Crystal record: AgGaSnSe4 (Imma)

AgGaSnSe4 was modelled from AgMnSnSe4 (Imma) by replacing Mn by Ga.

PBEsol: plane-wave DFT (our DFT code), gave the structure
PET-OMat-S: machine-learned potential, relaxed for itself
MVS: meta-GGA DFT (VASP), at the PBEsol geometry
r2SCAN: meta-GGA DFT (our DFT code), relaxed for itself

Computing times, on virtual CPUs of a shared AMD EPYC server
Method | k-points | One run
PBEsol (our DFT code) | 6×6×6 | 1.9 min on 1 CPU
MVS (VASP) | 6×6×6 | not given
r2SCAN (our DFT code) | 6×6×6 | 54 s on 2 CPUs
HSE06 (our DFT code) | 6×6×6 | 54 s on 16 CPUs
PET-OMat-S | n/a | under 1 s on 1 CPU
One run is the wall time to compute the 14-atom cell from scratch, at fixed geometry with those k-points, plus any analysis of its bands, orbitals and charges, which differs between methods.

MVS is the meta-GGA “made very simple”, a forerunner of SCAN. The density of states is a broadened average over interpolated bands, and can be 20% or more from the value at the Fermi level itself. A review of the runs doubts the density of states from PBEsol (our DFT code), as the average over energy may be far from the value at the Fermi level itself, and can even change the other way.

Orthorhombic, Imma (No. 74), with a = 7.698 Å, b = 7.875 Å, c = 11.060 Å
Ga 4c (1/4, 1/4, 1/4)
Se 8h (0, 0.028, 0.2435), 8i (0.243, 1/4, 0.0117)
Ag 4e (0, 1/4, 0.6392)
Sn 4a (0, 0, 0)

At 0 K, PBEsol finds no imaginary vibration at the zone centre.

Property | Method and value
Band gap (eV) | PBEsol gives 0.00, MVS gives 0.91, r2SCAN gives 0.20
Formation energy (eV/atom) | PBEsol gives −0.339, PET-OMat-S gives −0.335, r2SCAN gives −0.417
Volume per atom (Å³) | PBEsol gives 23.95, PET-OMat-S gives 25.34, r2SCAN gives 24.48
Bulk modulus (GPa) | PBEsol gives 64, PET-OMat-S gives 53, r2SCAN gives 63
Density of states within 0.4 eV of E_F (states/eV per atom) | PBEsol gives 0.28
Shear modulus (GPa) | PBEsol gives 18, PET-OMat-S gives 16, r2SCAN gives 19
Debye temperature from elasticity (K) | PBEsol gives 199, PET-OMat-S gives 192, r2SCAN gives 205
Highest phonon at Γ (cm⁻¹) | PBEsol gives 230, PET-OMat-S gives 215

It has no band gap in PBEsol, and the states at the Fermi level are mainly Se p.